Tetragonal Mg2HgZnS4 from first principles

Mg2HgZnS4 was built from Mg2CdZnO4 (P4mm; itself made from Mg3ZnO4 by substitution) by replacing Cd by Hg, then replacing O by S.

Method
We optimised the atoms and lattice with plane-wave PBEsol, keeping the symmetry. For comparison we relaxed it with r2SCAN.

Computing times, on virtual CPUs of a shared Intel Xeon (Granite Rapids) server
Method | k-points | One run
PBEsol | 11×11×3 | 62 s on 1 CPU
r2SCAN | 11×11×3 | 38 s on 1 CPU
One run is the wall time to compute the 8-atom cell from scratch, at fixed geometry with those k-points, plus any analysis of its bands, orbitals and charges, which differs between methods.

A machine-learned potential finds that this structure, once disturbed, distorts and gains at least 50 meV per atom. The density of states is a broadened average over interpolated bands, and can be 20% or more from the value at the Fermi level itself. The formation energy's elemental references include the S8 molecule.

Properties
Formation energy (eV/atom): PBEsol gives −0.861
Volume per atom (Å³): PBEsol gives 17.98, r2SCAN gives 19.30
Density of states at E_F (states/eV per atom): PBEsol gives 0.09, r2SCAN gives 0.07
Highest phonon at Γ (cm⁻¹): PBEsol gives 301, r2SCAN gives 327

It has no band gap in PBEsol, and the states at the Fermi level are mainly S p and Hg s. The machine-learned potential MACE-MPA-0 has no result, as it relaxes the crystal to another structure.

Stability
At 0 K, PBEsol finds it unstable, with imaginary vibration at the zone centre (down to 55i cm⁻¹).

Structure
The crystal is tetragonal, P4mm (No. 99), with a = 3.674 Å, c = 10.654 Å. Its sites are S 1a (0, 0, 0.2438), 1b (1/2, 1/2, 0.0077), 1a (0, 0, 0.7508), 1b (1/2, 1/2, 0.4870); Mg 1a (0, 0, 0.4958), 1b (1/2, 1/2, 0.2474); Zn 1a (0, 0, 0.0140); Hg 1b (1/2, 1/2, 0.7535).